Relaxed structures: In5As4Sb

Films of In5As4Sb with (100) faces were cut to different thicknesses. Each has the bulk's composition, and bare surfaces. Indices refer to the conventional cell of the ordered crystal (Imm2). On the cubic axes of the simpler crystal in which As and Sb aren't told apart, (100) is of the type {110}. The in-plane lattice was held at the bulk's, and all atoms relaxed.

In5As4Sb (Imm2), relaxed in PBEsol:
{"group": "Imm2", "cell": {"a": 4.37, "b": 21.834, "c": 6.161}, "sites": [["As", "4d", 0, 0.2031, 0.9992], ["As", "4d", 0, 0.3971, 0.0012], ["In", "2b", 0, 0.5, 0.7766], ["In", "4d", 0, 0.1064, 0.744], ["In", "4d", 0, 0.3005, 0.7428], ["Sb", "2a", 0, 0, 0.9989]]}

The (100) surface of In5As4Sb (Imm2), 4.4 Å film, relaxed in r2SCAN:
20
Lattice="6.1899 0 0 0 21.9276 0 0 0 15.1848" pbc="T T F"
Sb 3.325 10.964 5.88
As 3.334 6.49 6.229
As 3.334 15.438 6.229
As 3.316 2.176 6.379
As 3.316 19.752 6.379
In 4.439 8.692 7.131
In 4.439 13.236 7.131
In 4.42 4.363 7.325
In 4.42 17.564 7.325
In 4.345 0 7.445
In 1.25 10.964 7.74
In 1.325 6.6 7.86
In 1.325 15.327 7.86
In 1.344 2.272 8.054
In 1.344 19.655 8.054
As 0.221 8.788 8.806
As 0.221 13.139 8.806
As 0.239 4.474 8.955
As 0.239 17.454 8.955
Sb 0.23 0 9.304

The (100) surface of In5As4Sb (Imm2), 4.4 Å film, relaxed in PBEsol:
20
Lattice="6.1614 0 0 0 21.8341 0 0 0 15.1848" pbc="T T F"
Sb 3.316 10.917 5.881
As 3.32 6.46 6.215
As 3.32 15.374 6.215
As 3.303 2.165 6.37
As 3.303 19.669 6.37
In 4.415 8.653 7.139
In 4.415 13.181 7.139
In 4.398 4.345 7.335
In 4.398 17.489 7.335
In 4.321 0 7.46
In 1.24 10.917 7.725
In 1.317 6.572 7.85
In 1.317 15.262 7.85
In 1.335 2.264 8.046
In 1.335 19.57 8.046
As 0.222 8.752 8.815
As 0.222 13.082 8.815
As 0.239 4.457 8.969
As 0.239 17.377 8.969
Sb 0.235 0 9.304

The (100) surface of In5As4Sb (Imm2), 6.6 Å film, relaxed in r2SCAN:
30
Lattice="6.1899 0 0 0 21.9276 0 0 0 17.3696" pbc="T T F"
Sb 3.04 10.964 6.099
As 3.046 2.241 6.26
As 3.091 6.516 6.299
As 3.091 15.412 6.299
As 3.046 19.687 6.26
In 4.281 0 6.832
In 4.448 4.358 6.908
In 4.458 8.667 6.896
In 4.458 13.26 6.896
In 4.448 17.569 6.908
Sb 0.217 0 8.685
In 1.874 2.303 8.685
As 0.23 4.417 8.685
In 1.841 6.572 8.685
As 0.225 8.733 8.685
In 1.742 10.964 8.685
As 0.225 13.194 8.685
In 1.841 15.356 8.685
As 0.23 17.511 8.685
In 1.874 19.624 8.685
In 4.281 0 10.537
In 4.448 4.358 10.462
In 4.458 8.667 10.474
In 4.458 13.26 10.474
In 4.448 17.569 10.462
As 3.046 2.241 11.109
As 3.091 6.516 11.07
As 3.091 15.412 11.07
As 3.046 19.687 11.109
Sb 3.04 10.964 11.27

The (100) surface of In5As4Sb (Imm2), 6.6 Å film, relaxed in PBEsol:
30
Lattice="6.1614 0 0 0 21.8341 0 0 0 17.3696" pbc="T T F"
Sb 3.016 10.917 6.106
As 3.026 2.23 6.26
As 3.065 6.487 6.298
As 3.065 15.347 6.298
As 3.026 19.604 6.26
In 4.262 0 6.859
In 4.422 4.34 6.93
In 4.427 8.632 6.919
In 4.427 13.202 6.919
In 4.422 17.495 6.93
Sb 0.236 0 8.685
In 1.888 2.298 8.685
As 0.241 4.4 8.685
In 1.851 6.546 8.685
As 0.233 8.696 8.685
In 1.746 10.917 8.685
As 0.233 13.138 8.685
In 1.851 15.288 8.685
As 0.241 17.434 8.685
In 1.888 19.536 8.685
In 4.422 4.34 10.439
In 4.422 17.495 10.439
In 4.262 0 10.511
In 4.427 8.632 10.45
In 4.427 13.202 10.45
As 3.026 2.23 11.11
As 3.065 6.487 11.072
As 3.065 15.347 11.072
As 3.026 19.604 11.11
Sb 3.016 10.917 11.263

The (100) surface of In5As4Sb (Imm2), 8.7 Å film, relaxed in r2SCAN:
40
Lattice="6.1899 0 0 0 21.9276 0 0 0 19.5544" pbc="T T F"
Sb 3.081 10.964 5.971
As 3.048 2.239 6.279
As 3.099 6.49 6.264
As 3.099 15.438 6.264
As 3.048 19.688 6.279
In 4.22 0 6.987
In 4.373 8.663 6.982
In 4.373 13.265 6.982
In 4.393 4.35 7.064
In 4.393 17.578 7.064
In 1.586 10.964 8.395
In 1.719 6.574 8.526
In 1.719 15.353 8.526
In 1.754 2.297 8.595
In 1.754 19.631 8.595
As 0.153 8.73 8.707
As 0.153 13.197 8.707
Sb 0.131 0 8.814
As 0.164 4.422 8.796
As 0.164 17.506 8.796
Sb 3.226 10.964 10.74
As 3.248 2.234 10.847
As 3.259 6.542 10.758
As 3.259 15.386 10.758
As 3.248 19.694 10.847
In 4.814 4.39 11.029
In 4.849 8.667 10.959
In 4.849 13.261 10.959
In 4.814 17.538 11.029
In 4.681 0 11.16
In 1.298 6.614 12.49
In 1.298 15.314 12.49
In 1.278 2.301 12.572
In 1.125 10.964 12.568
In 1.278 19.627 12.572
As 0.004 4.474 13.29
As 6.143 8.724 13.276
As 6.143 13.203 13.276
As 0.004 17.453 13.29
Sb 6.176 0 13.584

The (100) surface of In5As4Sb (Imm2), 8.7 Å film, relaxed in PBEsol:
40
Lattice="6.1614 0 0 0 21.8341 0 0 0 19.5544" pbc="T T F"
Sb 3.069 10.917 5.983
As 3.032 2.229 6.282
As 3.081 6.46 6.265
As 3.081 15.374 6.265
As 3.032 19.606 6.282
In 4.196 0 7.022
In 4.341 8.626 7.015
In 4.341 13.209 7.015
In 4.365 4.33 7.096
In 4.365 17.504 7.096
In 1.582 10.917 8.394
In 1.717 6.548 8.525
In 1.717 15.286 8.525
In 1.752 2.287 8.596
In 1.752 19.547 8.596
As 0.157 8.694 8.72
As 0.157 13.14 8.72
Sb 0.137 0 8.832
As 0.169 4.404 8.811
As 0.169 17.43 8.811
As 3.25 6.513 10.744
Sb 3.218 10.917 10.722
As 3.25 15.321 10.744
As 3.238 2.223 10.835
As 3.238 19.611 10.835
In 4.797 4.369 11.029
In 4.833 8.63 10.958
In 4.833 13.204 10.958
In 4.797 17.465 11.029
In 4.662 0 11.16
In 1.261 2.291 12.54
In 1.284 6.587 12.458
In 1.115 10.917 12.533
In 1.284 15.247 12.458
In 1.261 19.543 12.54
As 0 4.457 13.29
As 6.112 8.688 13.272
As 6.112 13.146 13.272
As 0 17.377 13.29
Sb 6.149 0 13.571
